Relaxed structures: AgCoO2

The crystal structure of AgCoO2 was changed from R-3m to P63mc or P4/mmm. The composition was held, and the atoms and the lattice relaxed within each structure's symmetry.

AgCoO2 (R-3m), unstable to distortion according to a learned potential, relaxed in BLYP (SIESTA):
{"group": "R-3m", "cell": {"a": 2.891, "c": 19.05}, "sites": [["Ag", "3a", 0, 0, 0], ["Co", "3b", 0, 0, 0.5], ["O", "6c", 0, 0, 0.2185]]}

AgCoO2 (P63mc), unstable to distortion according to a learned potential, relaxed in BLYP (SIESTA):
{"group": "P6_3mc", "cell": {"a": 2.89, "c": 12.745}, "sites": [["Ag", "2b", "1/3", "2/3", 0.7526], ["Co", "2b", "1/3", "2/3", 0.5021], ["O", "2a", 0, 0, 0.4247], ["O", "2b", "1/3", "2/3", 0.0796]]}

AgCoO2 (P4/mmm), spin-polarized, not the ground state, unstable to distortion according to a learned potential, relaxed in BLYP (SIESTA):
{"group": "P4/mmm", "cell": {"a": 3.16, "c": 4.786}, "sites": [["Ag", "1a", 0, 0, 0], ["Co", "1d", 0.5, 0.5, 0.5], ["O", "1b", 0, 0, 0.5], ["O", "1c", 0.5, 0.5, 0]]}
